Relaxed structures: LiMgPdHg

Films of LiMgPdHg with (110) faces were cut to different thicknesses. Each has the bulk's composition, and bare surfaces. The in-plane lattice was held at the bulk's, and all atoms relaxed.

The (110) surface of LiMgPdHg (F-43m), 4.6 Å film, relaxed in PBE (Quantum ESPRESSO):
8
Lattice="6.5147 0 0 0 4.6066 0 0 0 15.3069" pbc="T T F"
Hg 1.49 0 6.23
Mg 5.144 0 6.334
Li 3.088 2.303 6.401
Pd 0.05 2.303 7.023
Pd 3.307 0 8.284
Li 6.345 0 8.906
Mg 1.887 2.303 8.973
Hg 4.747 2.303 9.077

The (110) surface of LiMgPdHg (F-43m), 6.9 Å film, relaxed in PBE (Quantum ESPRESSO):
12
Lattice="6.5147 0 0 0 4.6066 0 0 0 17.6138" pbc="T T F"
Li 3.13 2.303 6.312
Hg 1.616 0 6.425
Mg 4.993 0 6.544
Pd 0.02 2.303 6.695
Li 0.065 0 8.807
Pd 3.246 0 8.807
Mg 1.709 2.303 8.807
Hg 4.777 2.303 8.807
Pd 0.02 2.303 10.918
Mg 4.993 0 11.07
Hg 1.616 0 11.188
Li 3.13 2.303 11.302

The (110) surface of LiMgPdHg (F-43m), 9.2 Å film, relaxed in PBE (Quantum ESPRESSO):
16
Lattice="6.5147 0 0 0 4.6066 0 0 0 19.9206" pbc="T T F"
Hg 1.568 0 6.24
Mg 5.041 0 6.427
Li 3.12 2.303 6.596
Pd 0.04 2.303 6.748
Pd 3.215 0 8.562
Li 0.08 0 8.669
Hg 4.864 2.303 8.921
Mg 1.616 2.303 9.014
Mg 4.873 0 10.907
Hg 1.607 0 11
Li 3.337 2.303 11.252
Pd 6.473 2.303 11.359
Pd 3.297 0 13.173
Li 6.378 0 13.324
Mg 1.784 2.303 13.494
Hg 4.825 2.303 13.681
